Relaxed structures: MoReS2Se2

Biaxial strain was applied to MoReS2Se2 in the (100) plane. Positive strain is tensile. Indices refer to the conventional cell of the ordered crystal (Cm). The atoms and the rest of the lattice relaxed, so that the only stress is the imposed one.

MoReS2Se2 (Cm), relaxed in PBE+D3(BJ) (GPAW):
{"group": "Cm", "cell": {"a": 12.453, "b": 3.164, "c": 5.633, "beta": 99.05}, "sites": [["Mo", "2a", 0.0004, 0.5, 0.4733], ["Re", "2a", 0.0004, 0, 0.0312], ["S", "2a", 0.1331, 0, 0.3796], ["S", "2a", 0.3676, 0.5, 0.2888], ["Se", "2a", 0.1313, 0.5, 0.8764], ["Se", "2a", 0.3691, 0, 0.7847]]}

MoReS2Se2 (Cm), +1% biaxial strain in the (100) plane, relaxed in PBE+D3(BJ) (GPAW):
{"group": "Cm", "cell": {"a": 12.36, "b": 3.197, "c": 5.683, "beta": 99.15}, "sites": [["Mo", "2a", 0.0005, 0.5, 0.4731], ["Re", "2a", 0.0004, 0, 0.0311], ["S", "2a", 0.133, 0, 0.3792], ["S", "2a", 0.3678, 0.5, 0.2891], ["Se", "2a", 0.1311, 0.5, 0.8765], ["Se", "2a", 0.3693, 0, 0.7851]]}

MoReS2Se2 (Cm), +2% biaxial strain in the (100) plane, relaxed in PBE+D3(BJ) (GPAW):
{"group": "Cm", "cell": {"a": 12.263, "b": 3.229, "c": 5.739, "beta": 99.32}, "sites": [["Mo", "2a", 0.0005, 0.5, 0.4729], ["Re", "2a", 0.0003, 0, 0.031], ["S", "2a", 0.1327, 0, 0.3788], ["S", "2a", 0.3681, 0.5, 0.289], ["Se", "2a", 0.1309, 0.5, 0.8768], ["Se", "2a", 0.3695, 0, 0.7854]]}

MoReS2Se2 (Cm), +3% biaxial strain in the (100) plane, relaxed in PBE+D3(BJ) (GPAW):
{"group": "Cm", "cell": {"a": 12.173, "b": 3.261, "c": 5.795, "beta": 99.52}, "sites": [["Mo", "2a", 0.4994, 0, 0.5267], ["Re", "2a", 0.4998, 0.5, 0.9698], ["S", "2a", 0.1314, 0, 0.7112], ["S", "2a", 0.3677, 0.5, 0.6216], ["Se", "2a", 0.1304, 0.5, 0.2143], ["Se", "2a", 0.3693, 0, 0.1224]]}

MoReS2Se2 (Cm), +3% biaxial strain in the (100) plane, other dimensions held, relaxed in PBE+D3(BJ) (GPAW):
{"group": "Cm", "cell": {"a": 12.466, "b": 3.261, "c": 5.795, "beta": 99.25}, "sites": [["Mo", "2a", 0.4995, 0, 0.5267], ["Re", "2a", 0.4997, 0.5, 0.9697], ["S", "2a", 0.1286, 0, 0.7103], ["S", "2a", 0.3706, 0.5, 0.6226], ["Se", "2a", 0.1276, 0.5, 0.213], ["Se", "2a", 0.372, 0, 0.1238]]}
